Relaxed structures: Ti4In2BO

In Ti4In2BO, every Ti atom was replaced by V, Zr or Hf. Each began in the structure of Ti4In2BO, and the atoms and the lattice relaxed within its symmetry.

Zr4In2BO (P-3m1), held on the lattice of Ti4In2BO, relaxed in PBEsol:
{"group": "P-3m1", "cell": {"a": 3.168, "c": 13.799}, "sites": [["B", "1a", 0, 0, 0], ["In", "2d", "1/3", "2/3", 0.7453], ["O", "1b", 0, 0, 0.5], ["Zr", "2d", "1/3", "2/3", 0.0922], ["Zr", "2d", "1/3", "2/3", 0.4144]]}
